Tetragonal Sr4Co3ReO12 from first principles

The starting structure is Materials Project mp-1218565.

VASP relaxed the atoms and the lattice in PBE+U, with PBE PAW potentials (O, Co, Sr_sv, Re), a 520 eV cutoff, Gaussian smearing of 0.05 eV, U = 3.32 eV on Co d and 4×4×3 k-points along the computed cell's own vectors. r2SCAN was run once at that geometry, with no U, from the same starting spins. The spins are collinear and spin–orbit coupling is left out, so no moment has an orbital part. An atom's moment is the part within a sphere round it, so the atoms' moments needn't add up to the cell's. In a test, such moments on V to Ni lay typically 0.2 to 0.4 μB from measured ordered moments. In a test, a search of spin orders like the one below ended with antiparallel spins for three in four known antiferromagnets, and with parallel ones for seven in eight ferromagnets.

Computing times, on virtual CPUs of a shared server
Method | k-points | Work | Runs | Total CPU time
PBE+U (VASP) | 4×4×3 | 1 cell of 20 atoms, relaxed | 22 | 9.2 h
r2SCAN (VASP) | 4×4×3 | 1 cell of 20 atoms, fixed geometry | 1 | 2.1 h
A total includes any relaxation, mostly from another method's geometry, and further runs for band edges, spin states, other properties or references, whose cells and meshes can differ.

A machine-learned potential finds that the relaxed structure, once disturbed, distorts and gains about 20 meV per atom or more. In a metal, r2SCAN tends to overstate moments. The PBE+U formation energy is against the pure elements, each relaxed by the same method but with no U on Co. It includes the fitted corrections of Wang et al. (2021) that the Materials Project uses: −0.687 eV for each O and −1.638 eV for each Co. In a test on known compounds, such values lay typically 0.05 eV per atom from measured enthalpies, and over 0.18 in one case of ten. It doesn't show whether the crystal is stable against other compounds.

Property | Method and value
Net spin moment of the 20-atom cell | PBE+U gives 2.00 μB, r2SCAN gives 2.21 μB
Formation energy | PBE+U gives −2.303 eV/atom
Volume | PBE+U gives 12.29 Å³ per atom

In PBE+U the state given has antiparallel spins that don't cancel, and no gap or one of under 0.1 eV. Its spins started with sizes of 4 μB on Co. The crystal was first relaxed from a start with parallel spins, and two other patterns of signs were then tried at that geometry. The lower lay 9 meV per atom of Co below the first state, so it was relaxed in its turn and is the one given. The first had parallel spins, with a net moment of 8.00 μB for this cell. So small a difference leaves the true order open. The relaxation kept the symmetry of the atoms and their starting spins. Any distortions of under 0.02 Å were then averaged out.

The crystal is tetragonal, P4/mmm (No. 123), with a = 5.560 Å, c = 7.955 Å. These and the sites are of the conventional cell, and the computed one has 20 atoms.

Element | Site | Position | Spin moment in PBE+U (μB) | Spin moment in r2SCAN (μB)
O | 2g | 0, 0, 0.2341 | −0.13 | −0.21
O | 2h | 1/2, 1/2, 0.2394 | 0.02 | 0.05
O | 4k | 0.2429, 0.2429, 1/2 | 0.07 | 0.17
O | 4j | 0.2606, 0.2606, 0 | −0.06 | −0.06
Co | 1a | 0, 0, 0 | −2.97 | −2.95
Co | 1d | 1/2, 1/2, 1/2 | 2.59 | 2.68
Co | 1b | 0, 0, 1/2 | 2.54 | 2.41
Sr | 4i | 0, 1/2, 0.2731 | 0.00 | 0.00
Re | 1c | 1/2, 1/2, 0 | −0.02 | −0.01